Relaxed structures: W2Mn3Si

A uniaxial stress strained W2Mn3Si along [0001]. Positive strain is tensile. Indices refer to the conventional cell of the ordered crystal (P63/mmc). The atoms and the rest of the lattice relaxed, so that the only stress is the imposed one.

W2Mn3Si (P63/mmc), spin-polarized, relaxed in PBEsol (GPAW):
{"group": "P6_3/mmc", "cell": {"a": 4.735, "c": 7.648}, "sites": [["Mn", "6h", 0.1718, 0.3436, 0.25], ["Si", "2a", 0, 0, 0], ["W", "4f", "1/3", "2/3", 0.5633]]}

W2Mn3Si (P63/mmc), -1.2% uniaxial strain along [0001], spin-polarized, relaxed in PBEsol (GPAW):
{"group": "P6_3/mmc", "cell": {"a": 4.75, "c": 7.556}, "sites": [["Mn", "6h", 0.172, 0.3439, 0.25], ["Si", "2a", 0, 0, 0], ["W", "4f", "1/3", "2/3", 0.5635]]}

W2Mn3Si (P63/mmc), -2.4% uniaxial strain along [0001], spin-polarized, relaxed in PBEsol (GPAW):
{"group": "P6_3/mmc", "cell": {"a": 4.766, "c": 7.464}, "sites": [["Mn", "6h", 0.1721, 0.3443, 0.25], ["Si", "2a", 0, 0, 0], ["W", "4f", "1/3", "2/3", 0.5636]]}

W2Mn3Si (P63/mmc), -3.6% uniaxial strain along [0001], spin-polarized, relaxed in PBEsol (GPAW):
{"group": "P6_3/mmc", "cell": {"a": 4.782, "c": 7.372}, "sites": [["Mn", "6h", 0.1723, 0.3447, 0.25], ["Si", "2a", 0, 0, 0], ["W", "4f", "1/3", "2/3", 0.5638]]}

W2Mn3Si (P63/mmc), -3.6% uniaxial strain along [0001], other dimensions held, spin-polarized, relaxed in PBEsol (GPAW):
{"group": "P6_3/mmc", "cell": {"a": 4.735, "c": 7.372}, "sites": [["Mn", "6h", 0.1721, 0.3443, 0.25], ["Si", "2a", 0, 0, 0], ["W", "4f", "1/3", "2/3", 0.5636]]}
